Orthorhombic BaLa3Sr4Zn2 from first principles

BaLa3Sr4Zn2 was built from Ba2Sr2Zn (I4/mmm) by replacing 75% of the Ba by La in an ordered pattern.

VASP relaxed the cell in r2SCAN, with PBE PAW potentials (Zn, Sr_sv, Ba_sv_GW, La), a 520 eV cutoff, Gaussian smearing of 0.1 eV. A copy was also relaxed with PBEsol (VASP) and the machine-learned potential SevenNet-l3i5.

Computing times, on virtual CPUs of a shared Intel Xeon server
Method | k-points | One run
r2SCAN (VASP) | 5×5×5 | 6 min on 16 CPUs
PBEsol (VASP) | 5×5×5 | 17 min on 8 CPUs
SevenNet-l3i5 | n/a | under 1 s on 1 CPU
One run is the wall time to compute the 10-atom cell from scratch, at fixed geometry with those k-points, plus any analysis of its bands, orbitals and charges, which differs between methods.

The density of states is a broadened average over interpolated bands, and can be 20% or more from the value at the Fermi level itself.

Orthorhombic, Amm2 (No. 38), with a = 5.624 Å, b = 5.623 Å, c = 26.646 Å
Zn 2a (0, 0, 0.0062), 2b (1/2, 0, 0.5067)
Sr 2a (0, 0, 0.8092), 2b (1/2, 0, 0.3092), 2b (1/2, 0, 0.6819), 2a (0, 0, 0.1839)
La 2a (0, 0, 0.5617), 2b (1/2, 0, 0.0645), 2b (1/2, 0, 0.9487)
Ba 2a (0, 0, 0.4280)

Property | r2SCAN | PBEsol | SevenNet-l3i5
Formation energy (eV/atom) | −0.071 | −0.035 | −0.065
Volume per atom (Å³) | 42.13 | 39.06 | 41.16
Bulk modulus (GPa) | n/a | n/a | 19
Density of states within 0.4 eV of E_F (states/eV per atom) | 1.12 | 1.26 | n/a

It has no band gap in r2SCAN, and the states at the Fermi level are mainly La d and Sr d.

At 0 K, SevenNet-l3i5 finds no imaginary vibration in a supercell of 40 atoms. Its r2SCAN energy of mixing from Ba2Sr2Zn and La2Sr2Zn in the I4/mmm structure is +9 meV/atom.